Computed properties of Cs2SrSnGeS4 (Cm)

This crystal was built from Cs2SrSn2Se4 (C2/m) by replacing 50% of the Sn by Ge in an ordered pattern, then replacing Se by S.

We optimised the atoms and lattice with plane-wave r2SCAN in VASP, keeping the symmetry. We then ran G0W0@r2SCAN (VASP) on the result. For comparison we relaxed it with PBEsol (VASP) and the machine-learned potential SevenNet-0.

Computing times, on virtual CPUs of a shared Intel Xeon server
Method | k-points | One run
r2SCAN (VASP) | 6×3×6 | 6.1 min on 2 CPUs
PBEsol (VASP) | 6×3×6 | 3.9 min on 1 CPU
mBEEF (VASP) | 6×3×6 | 8.2 min on 2 CPUs
mBJ (VASP) | 6×3×6 | 7.1 min on 1 CPU
HSE06 (VASP) | 4×2×4 | 5 min on 16 CPUs
G0W0@r2SCAN (VASP) | 3×2×3 | 11 min on 16 CPUs
evGW0@r2SCAN (VASP) | 3×2×3 | 19 min on 16 CPUs
SevenNet-0 | n/a | under 1 s on 1 CPU
One run is the wall time to compute the 9-atom cell from scratch, at fixed geometry with those k-points, plus any analysis of its bands, orbitals and charges, which differs between methods.

The G0W0@r2SCAN k-mesh misses a band edge, which was reached by a step of 0.22 eV along the r2SCAN bands. The formation energy's elemental references include the S8 molecule.

Property | r2SCAN | G0W0@r2SCAN | PBEsol | SevenNet-0
Band gap (eV) | 1.26 | 1.98 | 1.01 | n/a
Formation energy (eV/atom) | −1.241 | n/a | −1.110 | −1.085
Volume per atom (Å³) | 31.04 | n/a | 29.65 | 32.62
Harmonic-mean electron mass (m_e) | 0.489 | n/a | 0.453 | n/a
Harmonic-mean hole mass (m_e) | 0.60 | n/a | 0.53 | n/a

In r2SCAN the gap is indirect. The self-consistent evGW0@r2SCAN in the program VASP gives a band gap of 2.04 eV. mBJ in the program VASP disagrees on the harmonic-mean electron mass, giving 0.612 m_e.

At 0 K, SevenNet-0 finds it unstable, with imaginary vibration at the zone centre (down to 48i cm⁻¹).

The crystal is monoclinic (Cm). Its primitive cell in extended XYZ format, in Å:
9
Lattice="0 4.0509 0 -4.0135 0 7.8212 8.8307 -2.0255 -0.024" pbc="T T T"
S 2.332 0 1.785
S 2.434 2.025 6.084
S 7.109 0 1.396
S -2.4 2.025 6.299
Sr 4.801 2.025 7.796
Ge 1.664 0 7.414
Sn 3.306 2.025 0.32
Cs -0.036 0 4.301
Cs 4.876 2.025 3.591